Relaxed structures from a DFT study of interstitial O in MgF2 (P42/mnm)

They can include metastable forms and reference structures, such as a clean host or a free molecule. Learned potentials proposed many of the starting structures, and made any amorphous part.

A periodic cell (F52Mg26O, charge -1, net moment 1 μB), relaxed in HSE06:
79
Lattice="9.2388 0 -3.0447 0 4.6194 -9.1341 4.6194 9.2388 0" pbc="T T T"
F 8.348 5.495 -10.68
Mg 6.948 6.915 -10.665
F 8.375 10.109 -10.68
Mg 11.542 11.515 -10.644
F 10.159 12.925 -10.644
F 10.374 8.533 -10.419
Mg 9.244 4.592 -9.16
F 10.637 5.996 -9.154
Mg 4.672 13.776 -9.151
Mg 4.605 4.64 -9.128
O 1.822 5.444 -9.135
F 6.061 6.003 -9.136
F 3.247 7.821 -9.131
F 7.875 7.83 -9.14
Mg 4.615 9.217 -9.129
Mg 9.243 9.29 -9.099
F 6.06 10.581 -9.13
F 10.614 10.722 -9.07
F 7.859 12.412 -9.126
F 12.458 12.448 -9.122
Mg 2.243 6.871 -7.692
F 5.551 3.712 -7.596
F 8.329 5.516 -7.649
F 3.829 5.57 -7.552
Mg 6.943 6.92 -7.616
F 5.568 8.324 -7.612
F 10.177 8.359 -7.605
F 3.736 10.14 -7.593
F 8.329 10.133 -7.569
F 12.963 10.121 -7.614
Mg 6.926 11.515 -7.593
Mg 11.579 11.559 -7.59
F 5.443 12.781 -7.563
F 10.605 6.118 -6.17
F 3.218 3.211 -6.093
F 7.89 3.209 -6.073
Mg 4.64 4.614 -6.075
Mg 9.258 4.67 -6.138
F 6.083 5.987 -6.072
F 3.293 7.769 -6.1
F 7.879 7.805 -6.088
Mg 4.635 9.197 -6.087
Mg 9.276 9.216 -6.075
F 6.052 10.584 -6.054
F 10.673 10.631 -6.076
F 10.405 3.935 -4.826
Mg 6.968 2.299 -4.554
F 0.922 3.699 -4.601
F 5.522 3.665 -4.594
Mg 2.333 6.939 -4.618
Mg 6.984 6.879 -4.551
Mg 11.551 6.881 -4.59
F 5.563 8.286 -4.569
F 10.17 8.304 -4.559
F 8.352 10.115 -4.574
F 12.973 10.101 -4.577
Mg 2.328 2.293 -4.542
F 3.716 5.496 -4.545
F 8.389 5.49 -4.549
F 6.076 1.357 -3.062
F 9.928 2.5 -3.076
F 3.288 3.133 -3.055
Mg 9.384 4.433 -3.051
F 6.054 5.951 -3.065
F 3.219 7.824 -3.068
F 12.451 7.799 -3.052
Mg 4.638 9.188 -3.05
F 1.401 1.362 -3.041
F 7.667 3.346 -3.04
Mg 4.639 4.557 -3.039
F 10.665 5.983 -3.046
F 7.855 7.825 -3.034
Mg 9.277 9.219 -3.043
F 3.832 0.942 -1.577
F 5.468 8.151 -1.589
Mg 2.25 2.25 -1.458
F 5.526 3.676 -1.489
F 3.735 5.513 -1.538
Mg 6.962 6.859 -1.536

A periodic cell (F52Mg26O), relaxed in HSE06:
79
Lattice="9.2388 0 -3.0447 0 4.6194 -9.1341 4.6194 9.2388 0" pbc="T T T"
F 8.246 5.4 -10.616
Mg 6.923 6.899 -10.64
F 10.263 8.404 -10.59
F 8.361 10.131 -10.637
Mg 11.551 11.5 -10.623
F 10.172 12.918 -10.643
Mg 4.663 4.588 -9.121
Mg 9.251 4.589 -9.123
O 1.548 5.869 -9.124
F 6.027 6.01 -9.107
F 10.652 6.014 -9.145
F 3.254 7.843 -9.12
F 7.876 7.802 -9.143
Mg 4.644 9.237 -9.12
Mg 9.259 9.227 -9.108
F 6.047 10.618 -9.124
F 10.646 10.632 -9.09
F 12.484 12.41 -9.105
F 7.848 12.456 -9.122
Mg 4.575 13.73 -9.124
F 5.566 3.691 -7.596
F 3.756 5.515 -7.602
F 8.341 5.5 -7.605
Mg 6.955 6.912 -7.603
Mg 2.404 6.952 -7.561
F 5.559 8.316 -7.603
F 10.174 8.313 -7.598
F 3.728 10.115 -7.584
F 8.339 10.12 -7.596
F 12.978 10.116 -7.593
Mg 6.952 11.527 -7.6
Mg 11.582 11.521 -7.584
F 5.515 12.882 -7.589
F 3.236 3.203 -6.088
Mg 4.646 4.596 -6.081
Mg 9.259 4.606 -6.091
F 6.047 6.002 -6.077
F 10.64 6.016 -6.105
F 7.869 7.812 -6.084
Mg 4.663 9.222 -6.068
Mg 9.26 9.214 -6.079
F 6.052 10.613 -6.077
F 10.638 10.628 -6.083
F 7.885 3.173 -6.05
F 3.282 7.813 -6.042
Mg 2.332 2.284 -4.566
Mg 6.927 2.274 -4.556
F 0.938 3.692 -4.564
F 5.542 3.685 -4.575
F 10.268 3.787 -4.612
F 3.729 5.501 -4.564
F 8.364 5.511 -4.56
Mg 2.326 6.902 -4.558
Mg 6.963 6.906 -4.559
Mg 11.549 6.883 -4.572
F 5.575 8.316 -4.551
F 10.168 8.303 -4.561
F 12.861 10.01 -4.594
F 8.346 10.115 -4.555
F 3.28 3.192 -3.078
F 1.415 1.398 -3.018
F 6.03 1.375 -3.034
F 9.606 2.068 -3.046
F 7.728 3.307 -3.032
Mg 4.662 4.604 -3.043
Mg 9.272 4.596 -3.034
F 6.053 5.995 -3.042
F 10.643 6.002 -3.031
F 12.456 7.744 -3.031
F 3.247 7.786 -3.046
F 7.863 7.814 -3.03
Mg 4.641 9.2 -3.037
Mg 9.267 9.203 -3.036
Mg 2.41 2.333 -1.555
F 3.763 0.894 -1.513
F 5.525 3.682 -1.495
F 3.727 5.498 -1.524
Mg 6.958 6.901 -1.515
F 5.521 8.259 -1.522

A periodic cell (F52Mg26O, charge -1, net moment 1 μB), relaxed in DD-RSH-CAM:
79
Lattice="9.2388 0 -3.0447 0 4.6194 -9.1341 4.6194 9.2388 0" pbc="T T T"
F 8.353 5.484 -10.68
Mg 6.939 6.915 -10.665
F 8.365 10.108 -10.648
Mg 11.55 11.507 -10.648
F 10.162 12.915 -10.645
F 10.345 8.528 -10.404
Mg 9.251 4.59 -9.161
F 10.647 6.009 -9.155
Mg 4.62 4.622 -9.13
O 1.798 5.486 -9.132
F 6.064 6.002 -9.141
F 3.239 7.835 -9.13
F 7.856 7.822 -9.135
Mg 4.62 9.222 -9.13
Mg 9.244 9.295 -9.091
F 6.053 10.601 -9.125
F 10.639 10.714 -9.069
F 7.847 12.41 -9.125
F 12.464 12.44 -9.126
Mg 4.663 13.784 -9.149
F 8.341 5.516 -7.653
Mg 2.246 6.897 -7.683
F 5.553 3.705 -7.6
F 3.834 5.537 -7.561
Mg 6.944 6.92 -7.62
F 5.555 8.322 -7.613
F 10.163 8.359 -7.594
F 3.747 10.13 -7.593
F 8.337 10.132 -7.568
F 12.979 10.114 -7.609
Mg 6.927 11.519 -7.592
Mg 11.584 11.553 -7.591
F 5.462 12.809 -7.561
F 10.63 6.112 -6.168
F 3.219 3.194 -6.085
F 7.873 3.2 -6.081
Mg 4.642 4.609 -6.081
Mg 9.261 4.675 -6.147
F 6.083 5.997 -6.081
F 3.281 7.777 -6.094
F 7.866 7.801 -6.091
Mg 4.641 9.195 -6.084
Mg 9.269 9.216 -6.072
F 6.055 10.595 -6.058
F 10.676 10.632 -6.072
F 10.378 3.93 -4.844
Mg 6.958 2.296 -4.557
F 0.918 3.706 -4.605
F 5.518 3.678 -4.593
F 3.729 5.497 -4.554
F 8.381 5.484 -4.577
Mg 2.334 6.939 -4.612
Mg 6.983 6.871 -4.555
Mg 11.556 6.882 -4.585
F 5.559 8.293 -4.571
F 10.162 8.303 -4.56
F 8.356 10.104 -4.571
F 12.98 10.092 -4.572
Mg 2.33 2.291 -4.542
F 6.068 1.353 -3.062
F 9.934 2.555 -3.076
F 3.279 3.141 -3.058
Mg 9.385 4.408 -3.053
F 6.054 5.962 -3.062
F 3.223 7.819 -3.064
F 12.455 7.785 -3.051
F 1.411 1.374 -3.039
F 7.652 3.313 -3.041
Mg 4.636 4.566 -3.044
F 10.687 5.982 -3.047
F 7.858 7.801 -3.042
Mg 4.647 9.186 -3.049
Mg 9.274 9.21 -3.041
F 3.835 0.905 -1.568
F 5.483 8.178 -1.589
Mg 2.247 2.277 -1.462
F 5.515 3.684 -1.492
F 3.743 5.509 -1.538
Mg 6.961 6.861 -1.534

A periodic cell (F52Mg26O), relaxed in DD-RSH-CAM:
79
Lattice="9.2388 0 -3.0447 0 4.6194 -9.1341 4.6194 9.2388 0" pbc="T T T"
Mg 6.923 6.901 -10.663
F 8.364 10.126 -10.663
F 10.167 12.923 -10.662
F 8.26 5.398 -10.633
F 10.247 8.402 -10.612
Mg 11.551 11.497 -10.646
O 1.54 5.892 -9.15
F 10.664 6.02 -9.164
F 7.864 7.797 -9.159
Mg 4.66 4.592 -9.143
Mg 9.25 4.586 -9.142
F 6.034 6.013 -9.132
F 3.25 7.841 -9.144
Mg 4.646 9.234 -9.145
Mg 9.258 9.227 -9.133
F 6.053 10.624 -9.148
F 10.657 10.633 -9.114
F 7.845 12.447 -9.146
F 12.471 12.405 -9.128
F 5.559 3.697 -7.62
F 3.764 5.514 -7.622
F 8.352 5.495 -7.627
Mg 6.956 6.907 -7.625
Mg 2.408 6.952 -7.581
F 5.553 8.318 -7.624
F 10.163 8.315 -7.621
F 3.738 10.109 -7.609
F 8.346 10.118 -7.62
F 12.984 10.111 -7.617
Mg 6.95 11.527 -7.625
Mg 11.577 11.521 -7.606
F 5.506 12.888 -7.614
F 3.23 3.2 -6.115
F 7.869 3.175 -6.079
Mg 4.647 4.6 -6.104
Mg 9.257 4.606 -6.112
F 6.054 6.009 -6.098
F 10.649 6.016 -6.119
F 3.271 7.813 -6.066
F 7.86 7.806 -6.107
Mg 4.662 9.223 -6.089
Mg 9.255 9.216 -6.101
F 6.055 10.621 -6.101
F 10.648 10.629 -6.104
Mg 2.333 2.289 -4.592
Mg 6.928 2.279 -4.579
F 0.927 3.696 -4.585
F 5.534 3.694 -4.598
F 10.244 3.777 -4.633
F 3.738 5.503 -4.587
F 8.366 5.506 -4.58
Mg 2.326 6.904 -4.574
Mg 6.962 6.909 -4.583
Mg 11.55 6.879 -4.591
F 5.562 8.32 -4.57
F 10.16 8.305 -4.584
F 12.883 10.02 -4.613
F 8.356 10.116 -4.579
F 6.04 1.377 -3.059
F 3.267 3.194 -3.098
F 7.728 3.286 -3.055
Mg 4.661 4.606 -3.067
Mg 9.265 4.591 -3.055
F 6.063 6 -3.065
F 10.649 6 -3.054
F 12.446 7.745 -3.052
F 3.235 7.785 -3.061
F 7.855 7.809 -3.054
Mg 4.639 9.202 -3.055
Mg 9.268 9.202 -3.058
F 1.432 1.401 -3.049
F 9.626 2.055 -3.049
Mg 2.412 2.333 -1.583
F 3.768 0.89 -1.537
F 5.52 3.689 -1.521
F 3.735 5.496 -1.543
Mg 6.957 6.902 -1.539
F 5.514 8.266 -1.54
Mg 4.568 9.11 -0.013

A periodic cell (F52Mg26O, charge +1, atomic moments summing to 0.9 μB), relaxed in r2SCAN:
79
Lattice="9.2388 0 -3.0447 0 4.6194 -9.1341 4.6194 9.2388 0" pbc="T T T"
F 8.406 5.491 -10.674
Mg 6.958 6.952 -10.665
F 10.188 8.328 -10.686
Mg 11.559 11.56 -10.658
F 8.357 10.153 -10.625
F 10.148 12.947 -10.643
F 10.641 5.988 -9.169
F 1.361 6.118 -9.186
Mg 9.336 9.179 -9.155
Mg 4.679 4.654 -9.131
F 6.098 6.015 -9.137
F 7.902 7.807 -9.141
F 3.258 7.856 -9.148
Mg 4.642 9.259 -9.144
F 10.682 10.627 -9.145
F 6.065 10.659 -9.098
F 7.832 12.45 -9.087
F 12.443 12.52 -9.124
Mg 9.114 4.753 -8.982
O 1.476 4.266 -8.135
F 12.987 10.178 -7.66
F 5.526 3.698 -7.624
F 3.753 5.572 -7.637
Mg 2.356 6.968 -7.624
Mg 6.935 6.977 -7.589
F 10.208 8.275 -7.614
F 5.554 8.353 -7.637
F 8.48 10.03 -7.621
F 3.757 10.191 -7.61
Mg 7.134 11.294 -7.572
Mg 11.562 11.546 -7.612
F 8.321 5.6 -7.492
F 5.432 12.558 -7.256
F 3.238 3.193 -6.137
F 7.832 3.265 -6.11
Mg 4.639 4.63 -6.106
F 6.025 6.038 -6.092
F 10.677 6.001 -6.083
F 3.238 7.833 -6.095
F 7.864 7.861 -6.071
Mg 4.635 9.223 -6.106
Mg 9.333 9.176 -6.06
F 6.117 10.546 -6.072
F 10.648 10.644 -6.104
Mg 9.263 4.622 -6.041
F 12.911 10.223 -4.735
Mg 2.343 2.319 -4.568
Mg 6.904 2.365 -4.598
F 0.9 3.728 -4.572
F 5.528 3.727 -4.577
F 10.183 3.72 -4.56
F 3.72 5.515 -4.588
Mg 2.351 6.905 -4.564
Mg 6.953 6.935 -4.569
Mg 11.584 6.92 -4.571
F 5.542 8.312 -4.593
F 8.391 10.164 -4.576
F 8.35 5.543 -4.543
F 10.196 8.316 -4.53
Mg 9.079 0.151 -3.249
F 1.435 1.415 -3.055
F 3.247 3.244 -3.065
F 7.881 3.202 -3.058
Mg 4.643 4.637 -3.053
F 6.036 6.027 -3.05
Mg 4.651 9.249 -3.125
F 6.083 1.384 -3.045
Mg 9.261 4.638 -3.042
F 10.681 6.02 -3.04
F 3.253 7.841 -3.049
F 7.846 7.854 -3.03
F 12.506 7.87 -3.041
Mg 9.256 9.247 -3.04
Mg 2.365 2.352 -1.556
F 5.518 8.367 -1.557
F 3.732 0.917 -1.501
F 5.564 3.725 -1.525
F 3.757 5.551 -1.522
Mg 6.925 6.928 -1.543

A periodic cell (F52Mg26O, charge -1, atomic moments summing to 0.9 μB), relaxed in r2SCAN:
79
Lattice="9.2388 0 -3.0447 0 4.6194 -9.1341 4.6194 9.2388 0" pbc="T T T"
Mg 13.832 13.826 -12.159
F 10.143 8.294 -10.679
F 8.336 5.507 -10.64
Mg 6.921 6.894 -10.644
F 8.281 10.004 -10.58
Mg 11.531 11.535 -10.648
F 10.241 13.005 -10.587
F 1.411 5.977 -9.152
Mg 4.639 9.225 -9.153
Mg 4.646 4.615 -9.117
Mg 9.253 4.607 -9.131
F 6.04 6.009 -9.095
F 10.643 6.009 -9.139
F 3.232 7.825 -9.134
F 7.865 7.78 -9.11
Mg 9.255 9.179 -9.12
F 6.057 10.591 -9.118
F 10.662 10.592 -9.131
F 12.5 12.408 -9.12
F 7.863 12.455 -9.123
F 0.922 3.684 -7.59
F 5.564 3.669 -7.613
F 3.733 5.512 -7.595
F 8.356 5.502 -7.606
Mg 2.308 6.897 -7.635
Mg 6.951 6.905 -7.581
F 5.537 8.301 -7.64
F 10.177 8.301 -7.605
F 3.714 10.145 -7.638
F 8.355 10.122 -7.611
F 12.996 10.09 -7.609
Mg 6.948 11.52 -7.621
Mg 11.601 11.493 -7.608
F 3.24 3.206 -6.112
F 7.884 3.16 -6.105
Mg 4.665 4.586 -6.091
Mg 9.287 4.563 -6.093
F 6.076 5.957 -6.094
F 10.658 6.014 -6.093
F 3.16 7.847 -6.141
F 7.867 7.836 -6.084
Mg 4.597 9.212 -6.13
Mg 9.275 9.231 -6.087
F 6.038 10.604 -6.083
F 10.667 10.624 -6.116
F 5.372 8.12 -4.761
Mg 6.963 2.243 -4.575
Mg 2.331 2.301 -4.571
F 0.97 3.741 -4.609
F 5.557 3.667 -4.566
F 8.282 5.39 -4.638
F 3.729 5.489 -4.587
Mg 2.358 6.917 -4.571
Mg 11.579 6.94 -4.57
F 10.257 8.389 -4.614
F 12.987 10.092 -4.58
F 8.405 10.2 -4.606
F 10.195 3.744 -4.512
Mg 6.99 6.946 -4.518
F 1.222 1.665 -3.053
F 3.255 3.208 -3.05
F 3.285 7.806 -3.059
F 6.881 8.805 -3.075
Mg 4.843 9.13 -3.054
F 6.026 1.365 -3.041
F 7.859 3.156 -3.04
Mg 4.644 4.601 -3.05
Mg 9.196 4.637 -3.044
F 6.004 6.01 -3.04
F 10.637 6.004 -3.041
O 8.316 7.377 -3.033
F 12.412 7.829 -2.995
Mg 9.187 9.175 -3.04
Mg 6.987 6.948 -1.559
F 3.769 0.958 -1.473
Mg 2.314 2.31 -1.534
F 5.545 3.686 -1.526
F 3.711 5.501 -1.524
F 5.389 8.137 -1.351
